Relaxed structures: Cd2STe

In Cd2STe, every Cd atom was replaced by Mg, Mn, Hg or Pb. Each began in the structure of Cd2STe, and the atoms and the lattice relaxed within its symmetry.

Cd2STe (Cm), relaxed in PBE (VASP):
{"group": "Cm", "cell": {"a": 16.4, "b": 4.448, "c": 7.677, "beta": 117.76}, "sites": [["Cd", "2a", 0, 0, 0.3505], ["Cd", "2a", 0.2368, 0, 0.8792], ["Cd", "2a", 0.263, 0.5, 0.4516], ["Cd", "2a", 0.4985, 0, 0.8184], ["S", "2a", 0.0562, 0, 0.7242], ["S", "2a", 0.3174, 0, 0.6526], ["Te", "2a", 0.0681, 0.5, 0.236], ["Te", "2a", 0.3061, 0.5, 0.1335]]}

Mg2STe (Cm), relaxed in PBE (VASP):
{"group": "Cm", "cell": {"a": 15.815, "b": 4.337, "c": 7.457, "beta": 118.08}, "sites": [["Mg", "2a", 0.2343, 0, 0.8669], ["Mg", "2a", 0.2681, 0.5, 0.4594], ["Mg", "2a", 0.4995, 0.5, 0.3559], ["Mg", "2a", 0.4997, 0, 0.8188], ["S", "2a", 0.0536, 0, 0.7241], ["S", "2a", 0.319, 0, 0.6525], ["Te", "2a", 0.0694, 0.5, 0.2427], ["Te", "2a", 0.3025, 0.5, 0.1256]]}

Hg2STe (Cm), relaxed in PBE (VASP):
{"group": "Cm", "cell": {"a": 16.571, "b": 4.479, "c": 7.731, "beta": 117.75}, "sites": [["Hg", "2a", 0.0007, 0.5, 0.8235], ["Hg", "2a", 0.236, 0, 0.881], ["Hg", "2a", 0.2638, 0.5, 0.4535], ["Hg", "2a", 0.4979, 0.5, 0.3426], ["S", "2a", 0.0557, 0, 0.7198], ["S", "2a", 0.3177, 0, 0.6548], ["Te", "2a", 0.0687, 0.5, 0.2367], ["Te", "2a", 0.3055, 0.5, 0.1341]]}

Pb2STe (C2/m), unstable to distortion according to a learned potential, relaxed in PBE (VASP):
{"group": "C2/m", "cell": {"a": 15.961, "b": 4.864, "c": 9.821, "beta": 127.81}, "sites": [["Pb", "4i", 0.1132, 0.5, 0.2634], ["Pb", "4i", 0.1345, 0, 0.8147], ["S", "4i", 0.1259, 0.5, 0.9612], ["Te", "4i", 0.1252, 0, 0.4739]]}

Mn2STe (Cm), held on the lattice of Cd2STe, spin-polarized, relaxed in PBE (VASP):
{"group": "Cm", "cell": {"a": 16.397, "b": 4.45, "c": 7.675, "beta": 117.75}, "sites": [["Mn", "2a", 0.0026, 0, 0.3606], ["Mn", "2a", 0.2377, 0, 0.8763], ["Mn", "2a", 0.2629, 0.5, 0.4547], ["Mn", "2a", 0.4961, 0, 0.8101], ["S", "2a", 0.0565, 0, 0.7232], ["S", "2a", 0.3167, 0, 0.6504], ["Te", "2a", 0.067, 0.5, 0.2362], ["Te", "2a", 0.3066, 0.5, 0.1346]]}
